Relaxed structures: ScAlO3

In ScAlO3, a fraction x of the Al atoms was replaced by Ga. Every composition used one cell of 10 atoms with 2 of these sites, and the atoms and the lattice relaxed.

ScAlO3 (Cm), relaxed in PBE (VASP):
{"group": "Cm", "cell": {"a": 11.858, "b": 3.058, "c": 6.372, "beta": 106.98}, "sites": [["Al", "2a", 0.1498, 0.5, 0.3187], ["Al", "2a", 0.3954, 0.5, 0.193], ["O", "2a", 0.0237, 0.5, 0.7671], ["O", "2a", 0.1636, 0, 0.1487], ["O", "2a", 0.1654, 0, 0.5262], ["O", "2a", 0.3067, 0.5, 0.8972], ["O", "2a", 0.3322, 0.5, 0.4267], ["O", "2a", 0.4786, 0, 0.2301], ["Sc", "2a", 0.1345, 0, 0.8286], ["Sc", "2a", 0.3502, 0, 0.6637]]}

Sc2AlGaO6 (Cm), relaxed in PBE (VASP):
{"group": "Cm", "cell": {"a": 11.955, "b": 3.089, "c": 6.408, "beta": 106.83}, "sites": [["Al", "2a", 0.1535, 0.5, 0.3199], ["Ga", "2a", 0.3943, 0.5, 0.1917], ["O", "2a", 0.0218, 0.5, 0.7681], ["O", "2a", 0.1652, 0, 0.5266], ["O", "2a", 0.1676, 0, 0.1483], ["O", "2a", 0.3029, 0.5, 0.8864], ["O", "2a", 0.3298, 0.5, 0.4346], ["O", "2a", 0.4856, 0, 0.2311], ["Sc", "2a", 0.1307, 0, 0.8258], ["Sc", "2a", 0.3484, 0, 0.6675]]}

ScGaO3 (Cm), relaxed in r2SCAN (VASP):
{"group": "Cm", "cell": {"a": 11.854, "b": 3.101, "c": 6.43, "beta": 106.83}, "sites": [["Ga", "2a", 0.1499, 0.5, 0.3186], ["Ga", "2a", 0.3864, 0.5, 0.1881], ["O", "2a", 0.0244, 0.5, 0.7782], ["O", "2a", 0.163, 0, 0.5265], ["O", "2a", 0.1784, 0, 0.1486], ["O", "2a", 0.2991, 0.5, 0.8825], ["O", "2a", 0.3387, 0.5, 0.4463], ["O", "2a", 0.4765, 0, 0.2168], ["Sc", "2a", 0.1329, 0, 0.8254], ["Sc", "2a", 0.3507, 0, 0.669]]}
